Relaxed structures: MnFe3N4

In MnFe3N4, one Mn atom in 4 was replaced by Cr, Co or Cu. All runs used one cell of 32 atoms, in which the atoms and the lattice relaxed.

MnFe3N4 (I-42m), relaxed in r2SCAN+rVV10:
{"group": "I-42m", "cell": {"a": 4.185, "c": 8.429}, "sites": [["Fe", "2b", 0, 0, 0.5], ["Fe", "4d", 0, 0.5, 0.25], ["Mn", "2a", 0, 0, 0], ["N", "8i", 0.2482, 0.2482, 0.8753]]}

Cr substituting for Mn in MnFe3N4 (I-42m), 1 in 4, spin-polarized, relaxed in r2SCAN (doubtful: the cells may be in different spin or electronic states, so their differences needn't come from the stated change):
{"group": "I-4m2", "cell": {"a": 6.015, "c": 16.93}, "sites": [["Cr", "2a", 0, 0, 0], ["Fe", "4e", 0, 0, 0.2505], ["Fe", "4f", 0, 0.5, 0.0023], ["Fe", "16j", 0.2479, 0.2489, 0.125], ["Mn", "2b", 0, 0, 0.5], ["Mn", "2c", 0, 0.5, 0.25], ["Mn", "2d", 0, 0.5, 0.75], ["N", "8i", 0, 0.2391, 0.1858], ["N", "8i", 0, 0.2415, 0.6847], ["N", "8i", 0, 0.2571, 0.9369], ["N", "8i", 0, 0.2584, 0.4343]]}

Cr substituting for Mn in MnFe3N4 (I-42m), 1 in 4, spin-polarized, relaxed in PBEsol:
{"group": "I-4m2", "cell": {"a": 5.917, "c": 16.793}, "sites": [["Cr", "2a", 0, 0, 0], ["Fe", "4e", 0, 0, 0.252], ["Fe", "4f", 0, 0.5, 0.0004], ["Fe", "16j", 0.2467, 0.2518, 0.3743], ["Mn", "2b", 0, 0, 0.5], ["Mn", "2c", 0, 0.5, 0.25], ["Mn", "2d", 0, 0.5, 0.75], ["N", "8i", 0, 0.249, 0.4378], ["N", "8i", 0, 0.2494, 0.1885], ["N", "8i", 0, 0.2519, 0.9359], ["N", "8i", 0, 0.2535, 0.6872]]}

Cr substituting for Mn in MnFe3N4 (I-42m), 1 in 4, spin-polarized, relaxed in r2SCAN+rVV10 (doubtful: the cells may be in different spin or electronic states, so their differences needn't come from the stated change):
{"group": "I-4m2", "cell": {"a": 5.998, "c": 16.887}, "sites": [["Cr", "2a", 0, 0, 0], ["Fe", "4e", 0, 0, 0.2505], ["Fe", "4f", 0, 0.5, 0.002], ["Fe", "16j", 0.248, 0.2491, 0.125], ["Mn", "2b", 0, 0, 0.5], ["Mn", "2c", 0, 0.5, 0.25], ["Mn", "2d", 0, 0.5, 0.75], ["N", "8i", 0, 0.24, 0.186], ["N", "8i", 0, 0.2422, 0.6849], ["N", "8i", 0, 0.2568, 0.9368], ["N", "8i", 0, 0.2579, 0.4345]]}

Co substituting for Mn in MnFe3N4 (I-42m), 1 in 4, relaxed in r2SCAN:
{"group": "I-4m2", "cell": {"a": 5.946, "c": 16.791}, "sites": [["Co", "2a", 0, 0, 0], ["Fe", "4e", 0, 0, 0.2488], ["Fe", "4f", 0, 0.5, 0.5004], ["Fe", "16j", 0.2473, 0.2514, 0.8752], ["Mn", "2b", 0, 0, 0.5], ["Mn", "2c", 0, 0.5, 0.25], ["Mn", "2d", 0, 0.5, 0.75], ["N", "8i", 0, 0.2477, 0.4377], ["N", "8i", 0, 0.2499, 0.6883], ["N", "8i", 0, 0.2533, 0.1873], ["N", "8i", 0, 0.2549, 0.9367]]}

Co substituting for Mn in MnFe3N4 (I-42m), 1 in 4, relaxed in PBEsol:
{"group": "I-4m2", "cell": {"a": 5.924, "c": 16.68}, "sites": [["Co", "2a", 0, 0, 0], ["Fe", "4e", 0, 0, 0.2476], ["Fe", "4f", 0, 0.5, 0.5005], ["Fe", "16j", 0.2468, 0.2528, 0.875], ["Mn", "2b", 0, 0, 0.5], ["Mn", "2c", 0, 0.5, 0.25], ["Mn", "2d", 0, 0.5, 0.75], ["N", "8i", 0, 0.2482, 0.4375], ["N", "8i", 0, 0.2483, 0.6888], ["N", "8i", 0, 0.2542, 0.1867], ["N", "8i", 0, 0.2545, 0.9367]]}

Co substituting for Mn in MnFe3N4 (I-42m), 1 in 4, relaxed in r2SCAN+rVV10:
{"group": "I-4m2", "cell": {"a": 5.934, "c": 16.755}, "sites": [["Co", "2a", 0, 0, 0], ["Fe", "4e", 0, 0, 0.2487], ["Fe", "4f", 0, 0.5, 0.5004], ["Fe", "16j", 0.2472, 0.2515, 0.8752], ["Mn", "2b", 0, 0, 0.5], ["Mn", "2c", 0, 0.5, 0.25], ["Mn", "2d", 0, 0.5, 0.75], ["N", "8i", 0, 0.2477, 0.4377], ["N", "8i", 0, 0.2497, 0.6883], ["N", "8i", 0, 0.2534, 0.1872], ["N", "8i", 0, 0.2549, 0.9367]]}

Cu substituting for Mn in MnFe3N4 (I-42m), 1 in 4, relaxed in r2SCAN:
{"group": "I-4m2", "cell": {"a": 5.995, "c": 16.641}, "sites": [["Cu", "2a", 0, 0, 0], ["Fe", "4e", 0, 0, 0.244], ["Fe", "4f", 0, 0.5, 0.5053], ["Fe", "16j", 0.2394, 0.2493, 0.6266], ["Mn", "2b", 0, 0, 0.5], ["Mn", "2c", 0, 0.5, 0.25], ["Mn", "2d", 0, 0.5, 0.75], ["N", "8i", 0, 0.2444, 0.6919], ["N", "8i", 0, 0.2541, 0.4391], ["N", "8i", 0, 0.2587, 0.1847], ["N", "8i", 0, 0.2627, 0.9312]]}

Cu substituting for Mn in MnFe3N4 (I-42m), 1 in 4, relaxed in PBEsol:
{"group": "I-4m2", "cell": {"a": 5.977, "c": 16.492}, "sites": [["Cu", "2a", 0, 0, 0], ["Fe", "4e", 0, 0, 0.2421], ["Fe", "4f", 0, 0.5, 0.5062], ["Fe", "16j", 0.2374, 0.2479, 0.6267], ["Mn", "2b", 0, 0, 0.5], ["Mn", "2c", 0, 0.5, 0.25], ["Mn", "2d", 0, 0.5, 0.75], ["N", "8i", 0, 0.2427, 0.6931], ["N", "8i", 0, 0.2564, 0.4395], ["N", "8i", 0, 0.2601, 0.1837], ["N", "8i", 0, 0.2611, 0.9306]]}

Cu substituting for Mn in MnFe3N4 (I-42m), 1 in 4, relaxed in r2SCAN+rVV10:
{"group": "I-4m2", "cell": {"a": 5.984, "c": 16.593}, "sites": [["Cu", "2a", 0, 0, 0], ["Fe", "4e", 0, 0, 0.2436], ["Fe", "4f", 0, 0.5, 0.5054], ["Fe", "16j", 0.2391, 0.2491, 0.6266], ["Mn", "2b", 0, 0, 0.5], ["Mn", "2c", 0, 0.5, 0.25], ["Mn", "2d", 0, 0.5, 0.75], ["N", "8i", 0, 0.244, 0.6921], ["N", "8i", 0, 0.2545, 0.4392], ["N", "8i", 0, 0.259, 0.1845], ["N", "8i", 0, 0.2622, 0.9312]]}
